Relaxed structures: SrZn2

In SrZn2, every Zn atom was replaced by Li, Al or Cu. Each began in the structure of SrZn2, and the atoms and the lattice relaxed within its symmetry.

SrZn2 (P6/mmm), relaxed in PBEsol (our DFT code):
{"group": "P6/mmm", "cell": {"a": 4.468, "c": 4.178}, "sites": [["Sr", "1a", 0, 0, 0], ["Zn", "2d", "1/3", "2/3", 0.5]]}

SrZn2 (P6/mmm), relaxed in LDA (VASP):
{"group": "P6/mmm", "cell": {"a": 4.405, "c": 4.106}, "sites": [["Sr", "1a", 0, 0, 0], ["Zn", "2d", "1/3", "2/3", 0.5]]}

SrZn2 (P6/mmm), relaxed in BEEF-vdW (VASP):
{"group": "P6/mmm", "cell": {"a": 4.64, "c": 4.249}, "sites": [["Sr", "1a", 0, 0, 0], ["Zn", "2d", "1/3", "2/3", 0.5]]}

SrZn2 (P6/mmm), relaxed in HSE06 (our DFT code):
{"group": "P6/mmm", "cell": {"a": 4.631, "c": 4.188}, "sites": [["Sr", "1a", 0, 0, 0], ["Zn", "2d", "1/3", "2/3", 0.5]]}

SrLi2 (P6/mmm), unstable to distortion according to a learned potential, relaxed in PBEsol (our DFT code) (doubtful):
{"group": "P6/mmm", "cell": {"a": 5.225, "c": 4.14}, "sites": [["Li", "2d", "1/3", "2/3", 0.5], ["Sr", "1a", 0, 0, 0]]}

SrLi2 (P6/mmm), unstable to distortion according to a learned potential, relaxed in r2SCAN (our DFT code):
{"group": "P6/mmm", "cell": {"a": 5.221, "c": 4.374}, "sites": [["Li", "2d", "1/3", "2/3", 0.5], ["Sr", "1a", 0, 0, 0]]}

SrLi2 (P6/mmm), unstable to distortion according to a learned potential, relaxed in HSE06 (our DFT code):
{"group": "P6/mmm", "cell": {"a": 5.28, "c": 4.266}, "sites": [["Li", "2d", "1/3", "2/3", 0.5], ["Sr", "1a", 0, 0, 0]]}

SrLi2 (P6/mmm), unstable to distortion according to a learned potential, relaxed in LDA (SIESTA):
{"group": "P6/mmm", "cell": {"a": 5.196, "c": 3.929}, "sites": [["Li", "2d", "1/3", "2/3", 0.5], ["Sr", "1a", 0, 0, 0]]}

SrAl2 (P6/mmm), relaxed in LDA (SIESTA):
{"group": "P6/mmm", "cell": {"a": 4.607, "c": 4.022}, "sites": [["Al", "2d", "1/3", "2/3", 0.5], ["Sr", "1a", 0, 0, 0]]}

SrCu2 (P6/mmm), relaxed in LDA (VASP):
{"group": "P6/mmm", "cell": {"a": 4.174, "c": 4.045}, "sites": [["Cu", "2d", "1/3", "2/3", 0.5], ["Sr", "1a", 0, 0, 0]]}

SrCu2 (P6/mmm), relaxed in BEEF-vdW (VASP):
{"group": "P6/mmm", "cell": {"a": 4.402, "c": 4.144}, "sites": [["Cu", "2d", "1/3", "2/3", 0.5], ["Sr", "1a", 0, 0, 0]]}

SrCu2 (P6/mmm), relaxed in r2SCAN (our DFT code):
{"group": "P6/mmm", "cell": {"a": 4.217, "c": 4.299}, "sites": [["Cu", "2d", "1/3", "2/3", 0.5], ["Sr", "1a", 0, 0, 0]]}

SrCu2 (P6/mmm), relaxed in HSE06 (our DFT code):
{"group": "P6/mmm", "cell": {"a": 4.333, "c": 4.266}, "sites": [["Cu", "2d", "1/3", "2/3", 0.5], ["Sr", "1a", 0, 0, 0]]}

SrCu2 (P6/mmm), held on the lattice of SrZn2, relaxed in PBEsol (our DFT code):
{"group": "P6/mmm", "cell": {"a": 4.468, "c": 4.178}, "sites": [["Cu", "2d", "1/3", "2/3", 0.5], ["Sr", "1a", 0, 0, 0]]}

SrCu2 (P6/mmm), held on the lattice of SrZn2, relaxed in r2SCAN (our DFT code):
{"group": "P6/mmm", "cell": {"a": 4.5, "c": 4.277}, "sites": [["Cu", "2d", "1/3", "2/3", 0.5], ["Sr", "1a", 0, 0, 0]]}

SrCu2 (P6/mmm), held on the lattice of SrZn2, relaxed in HSE06 (our DFT code):
{"group": "P6/mmm", "cell": {"a": 4.631, "c": 4.186}, "sites": [["Cu", "2d", "1/3", "2/3", 0.5], ["Sr", "1a", 0, 0, 0]]}

SrCu2 (P6/mmm), held on the lattice of SrZn2, relaxed in LDA (SIESTA):
{"group": "P6/mmm", "cell": {"a": 4.433, "c": 4.038}, "sites": [["Cu", "2d", "1/3", "2/3", 0.5], ["Sr", "1a", 0, 0, 0]]}
